Relaxed structures: FeIr2

In FeIr2, a fraction x of the Fe atoms was replaced by Co. Every composition used one cell of 9 atoms with 3 of these sites, and the atoms and the lattice relaxed.

FeIr2 (P-3m1), spin-polarized, relaxed in optB86b-vdW (VASP):
{"group": "P-3m1", "cell": {"a": 2.693, "c": 6.445}, "sites": [["Fe", "1a", 0, 0, 0], ["Ir", "2d", "1/3", "2/3", 0.3209]]}

FeIr2 (P-3m1), spin-polarized, relaxed in HISS (our DFT code) (doubtful):
{"group": "P-3m1", "cell": {"a": 2.744, "c": 6.37}, "sites": [["Fe", "1a", 0, 0, 0], ["Ir", "2d", "1/3", "2/3", 0.6818]]}

Fe2CoIr6 (P-31m), spin-polarized, relaxed in optB86b-vdW (VASP):
{"group": "P-31m", "cell": {"a": 4.661, "c": 6.427}, "sites": [["Co", "1a", 0, 0, 0], ["Fe", "2c", "1/3", "2/3", 0], ["Ir", "6k", 0, 0.3333, 0.321]]}

Fe2CoIr6 (P-31m), spin-polarized, relaxed in HSE06 (our DFT code):
{"group": "P-31m", "cell": {"a": 4.664, "c": 6.491}, "sites": [["Co", "1a", 0, 0, 0], ["Fe", "2c", "1/3", "2/3", 0], ["Ir", "6k", 0, 0.3335, 0.3262]]}

Fe2CoIr6 (P-31m), spin-polarized, relaxed in HISS (our DFT code):
{"group": "P-31m", "cell": {"a": 4.66, "c": 6.475}, "sites": [["Co", "1a", 0, 0, 0], ["Fe", "2c", "1/3", "2/3", 0], ["Ir", "6k", 0, 0.3348, 0.3271]]}

FeCo2Ir6 (P-31m), spin-polarized, not the ground state, relaxed in PBEsol (our DFT code):
{"group": "P-31m", "cell": {"a": 4.617, "c": 6.371}, "sites": [["Co", "2c", "1/3", "2/3", 0], ["Fe", "1a", 0, 0, 0], ["Ir", "6k", 0, 0.3337, 0.322]]}

FeCo2Ir6 (P-31m), spin-polarized, not the ground state, relaxed in optB86b-vdW (VASP):
{"group": "P-31m", "cell": {"a": 4.652, "c": 6.413}, "sites": [["Co", "2c", "1/3", "2/3", 0], ["Fe", "1a", 0, 0, 0], ["Ir", "6k", 0, 0.3338, 0.3214]]}

CoIr2 (P-3m1), spin-polarized, relaxed in r2SCAN (our DFT code):
{"group": "P-3m1", "cell": {"a": 2.674, "c": 6.419}, "sites": [["Co", "1a", 0, 0, 0], ["Ir", "2d", "1/3", "2/3", 0.6767]]}

CoIr2 (P-3m1), spin-polarized, relaxed in optB86b-vdW (VASP):
{"group": "P-3m1", "cell": {"a": 2.682, "c": 6.399}, "sites": [["Co", "1a", 0, 0, 0], ["Ir", "2d", "1/3", "2/3", 0.3217]]}

CoIr2 (P-3m1), spin-polarized, relaxed in HSE06 (our DFT code):
{"group": "P-3m1", "cell": {"a": 2.693, "c": 6.494}, "sites": [["Co", "1a", 0, 0, 0], ["Ir", "2d", "1/3", "2/3", 0.3287]]}
